Monoclinic ZnCdCu4O6 from first principles

ZnCdCu4O6 was derived from CdSn2O3 (Cm; itself made from SnO by substitution) by replacing 50% of the Cd by Zn in an ordered pattern, then replacing Sn by Cu.

Structure relaxed by PBE in the program VASP.

Computing times, on virtual CPUs of a shared server
Method | k-points | One run
PBE (VASP) | 7×7×4 | 2.9 min on 6 CPUs
One run is the wall time to compute the 12-atom cell from scratch, at fixed geometry with those k-points, plus any analysis of its bands, orbitals and charges, which differs between methods.

The cell's proportions changed by 54% as it relaxed. A machine-learned potential finds that this structure, once disturbed, distorts and gains at least 69 meV per atom. The density of states is a broadened average over interpolated bands, and can be 20% or more from the value at the Fermi level itself.

Property | PBE
Formation energy (eV/atom) | −0.625
Volume per atom (Å³) | 12.82
Density of states within 0.4 eV of E_F (states/eV per atom) | 0.35

It has no band gap in PBE, and the states at the Fermi level are mainly Cu d and O p. Local-orbital PBEsol in the program SIESTA disagrees on the volume per atom, giving 11.47 Å³. The machine-learned potential MACE-MPA-0 has no result, as it relaxes the parent to another structure.

The crystal is monoclinic (Cm). Its primitive cell in POSCAR format:
ZnCdCu4O6
1.0
3.6066 -2.7613 0.0992
3.6066 2.7613 0.0992
-0.542 0 7.7101
O Zn Cd Cu
6 1 1 4
Direct
0.0091 0.5334 0.9985
0.5334 0.0091 0.9985
0.3373 0.8108 0.6562
0.8108 0.3373 0.6562
0.6946 0.2035 0.3244
0.2035 0.6946 0.3244
0.778 0.778 0.2024
0.0447 0.0447 0.888
0.3803 0.3803 0.1412
0.4829 0.4829 0.4984
0.6788 0.6788 0.8234
0.0468 0.0468 0.4882